Crystal record: Au4PbP10 (R3m)

Au4PbP10 was built from Cu4SnP10 (R3m) by replacing Sn by Pb, then replacing Cu by Au.

We optimised the atoms and lattice with plane-wave PBEsol in our DFT code, keeping the symmetry. We then ran the hybrid HSEsol (our DFT code) and MS2 (VASP) on the result. For comparison we relaxed it with the machine-learned potential PET-MAD-S 1.6.

Computing times, on virtual CPUs of a shared Intel Xeon (Granite Rapids) server
Method | k-points | One run
PBEsol (our DFT code) | 6×6×6 | 4.2 min on 1 CPU
MS2 (VASP) | 6×6×6 | not given
HSEsol (our DFT code) | 3×3×3 | 3.9 min on 2 CPUs
PET-MAD-S 1.6 | n/a | under 1 s on 1 CPU
One run is the wall time to compute the 15-atom cell from scratch, at fixed geometry with those k-points, plus any analysis of its bands, orbitals and charges, which differs between methods.

The HSEsol k-mesh misses a band edge, which was reached by a step of 0.35 eV along the PBEsol bands. Spin-orbit coupling is left out of the properties listed below, though the crystal holds Pb. The formation energy's elemental references include orthorhombic P.

{"space_group": "R3m (No. 160, hexagonal axes)", "abc_angstrom": [7.542, 7.542, 18.438], "angles": [90, 90, 120], "sites": [["P", "9b", 0.3534, 0.1767, 0.1604], ["P", "3a", 0, 0, 0.8687], ["P", "9b", 0.3488, 0.1744, 0.0412], ["P", "9b", 0.5067, 0.0134, 0.003], ["Au", "3a", 0, 0, 0.9991], ["Au", "9b", 0.1544, 0.3087, 0.2091], ["Pb", "3a", 0, 0, 0.4358]]}

At 0 K, PET-MAD-S 1.6 finds no imaginary vibration at the zone centre.

Property | Method and value
Band gap (eV) | PBEsol gives 0.00, HSEsol gives 0.52, MS2 gives 0.15
Formation energy (eV/atom) | PBEsol gives −0.121, PET-MAD-S 1.6 gives −0.159
Volume per atom (Å³) | PBEsol gives 20.18, PET-MAD-S 1.6 gives 20.57
Bulk modulus (GPa) | PET-MAD-S 1.6 gives 78

It has no band gap in PBEsol.